Ge2NiF6 (P-3)

This crystal was modelled from Sn2NiF6 (P-3) by replacing Sn by Ge.

Method
We optimised the atoms and lattice with plane-wave rVV10 in our DFT code, keeping the symmetry. We then ran the hybrid HSE06 (our DFT code) on the result. For comparison we relaxed it with r2SCAN+rVV10 (VASP).

Computing times, on virtual CPUs of a shared AMD EPYC server
Method | k-points | One run
rVV10 (our DFT code) | 5×5×6 | 33 s on 1 CPU
r2SCAN+rVV10 (VASP) | 5×5×6 | not given
SCAN0 (VASP) | 3×3×3 | not given
HSE06 (our DFT code) | 3×3×4 | 68 s on 1 CPU
PBEsol+DMFT (w2dynamics) | 8×6×6 | not given
One run is the wall time to compute the 9-atom cell from scratch, at fixed geometry with those k-points, plus any analysis of its bands, orbitals and charges, which differs between methods. Semilocal runs correct the energies, forces and stresses of HSE06 (our DFT code) for a coarse k-mesh, and a single run's time leaves them out. DMFT's k-points and times are for primitive cells, which can have fewer atoms, and one run covers its bands and all the iterations of its loop.

The relaxed crystal lies within 0.1 Å of the higher symmetry P-3m1. In a test of crystals so near a higher symmetry, about one in twenty had stopped over 1 meV per atom short of its minimum. The HSE06 k-mesh is coarse, which can put its gap about 0.05 eV off. Bulk Ge2NiF6 was computed with parallel spins. At its relaxed geometry under rVV10, the lower of two antiparallel starts ends within 15 meV per magnetic atom, so the true order is left open. The geometry comes from the rVV10 functional, which tends to make lattice constants too large, by up to about 3%.

Structure
{"space_group": "P-3 (No. 147)", "abc_angstrom": [5.888, 5.888, 4.217], "angles": [90, 90, 120], "sites": [["F", "6g", 0.1838, 0.356, 0.2298], ["Ni", "1a", 0, 0, 0], ["Ge", "2d", 0.6667, 0.3333, 0.0526]]}

Properties
Band gap (eV): rVV10 gives 1.53, HSE06 gives 4.99, r2SCAN+rVV10 gives 2.78
Formation energy (eV/atom): rVV10 gives −2.026, r2SCAN+rVV10 gives −2.157
Spin moment per atom (μB): rVV10 gives 0.22, HSE06 gives 0.22, r2SCAN+rVV10 gives 0.22
Volume per atom (Å³): rVV10 gives 14.07, r2SCAN+rVV10 gives 13.47

In rVV10 the valence edge is mainly Ni d; the conduction edge is mainly Ni d. SCAN0 typically makes a semiconductor's gap 0.7 eV too wide. The hybrid SCAN0 in the program VASP disagrees on the band gap, giving 6.49 eV. The Bethe-Salpeter method HSE06+BSE in the program VASP has no result, as its attraction between an electron and a hole came out nearly as large as the gap, or larger. Dynamical mean-field theory (PBEsol+DMFT in w2dynamics; U = 8.9 eV and J = 0.93 eV on Ni d; a static U of 12 eV on F p) describes the paramagnet at 600 K. Such results depend on U and J, and a gap is typically 0.6 eV off. The paramagnet is an insulator, whose states are 1% Ni d just below the gap and 33% just above. It has a gap of about 5.4 eV and unscreened d moments of up to 1.9 μB.

Stability
At 0 K, rVV10 finds it unstable, with imaginary vibration at the zone centre (down to 42i cm⁻¹), though r2SCAN+rVV10 finds no imaginary vibration at the zone centre.